La4Sb2S3 (P-3m1)

This crystal was modelled from Bi4As2S3 (P-3m1) by replacing As by Sb, then replacing Bi by La.

Method
r2SCAN+D3(BJ): meta-GGA DFT (our DFT code), gave the structure
HSE06+D3(BJ): hybrid DFT (our DFT code), relaxed for itself
rVV10: plane-wave DFT (our DFT code), relaxed for itself

Computing times, on virtual CPUs of a shared AMD EPYC server
Method | k-points | One run
r2SCAN+D3(BJ) (our DFT code) | 8×8×2 | 49 s on 1 CPU
r2SCAN+D3(BJ) (VASP) | 8×8×2 | not given
rVV10 (our DFT code) | 8×8×2 | 28 s on 1 CPU
r2SCAN+rVV10 (VASP) | 8×8×2 | not given
DSH+SOC (our DFT code) | 5×5×1 | 2.5 min on 4 CPUs
HSE06+D3(BJ) (our DFT code) | 8×8×2 | 34 s on 6 CPUs
One run is the wall time to compute the 9-atom cell from scratch, at fixed geometry with those k-points, plus any analysis of its bands, orbitals and charges, which differs between methods. One run of DSH+SOC (our DFT code) leaves out the run for its permittivity.

Spin-orbit coupling is left out of the properties listed below, though the crystal holds Sb. The formation energy's elemental references include the S8 molecule. HSE06+D3(BJ) (our DFT code): In tests on layered crystals, this functional made a layer's own lattice about 1% too small, and put the layers about 3% too close.

Structure
The crystal is trigonal (P-3m1). Its primitive cell in JSON:
{"lattice_angstrom": [[-2.2391, 3.8783, 0.0], [-2.2391, -3.8783, 0.0], [0.0, 0.0, 16.4752]], "species": ["S", "S", "S", "Sb", "Sb", "La", "La", "La", "La"], "fractional": [[0.0, 0.0, 0.0], [0.3333, 0.6667, 0.4073], [0.6667, 0.3333, 0.5927], [0.3333, 0.6667, 0.7882], [0.6667, 0.3333, 0.2118], [0.0, 0.0, 0.3444], [0.0, 0.0, 0.6556], [0.3333, 0.6667, 0.1052], [0.6667, 0.3333, 0.8948]]}

Properties
Property | r2SCAN+D3(BJ) | HSE06+D3(BJ) | rVV10
Band gap (eV) | 0.60 | 0.67 | 0.32
Formation energy (eV/atom) | −1.953 | −1.930 | −1.713
Volume per atom (Å³) | 31.79 | 30.13 | 32.42
Bulk modulus (GPa) | n/a | 44 | n/a

In r2SCAN+D3(BJ) the gap is indirect; the conduction edge is mainly La d. TASK in the program VASP has no result, as it failed a test of convergence.

Stability
At 0 K, r2SCAN+D3(BJ) finds no imaginary vibration at the zone centre, though rVV10 finds almost no stiffness against one strain.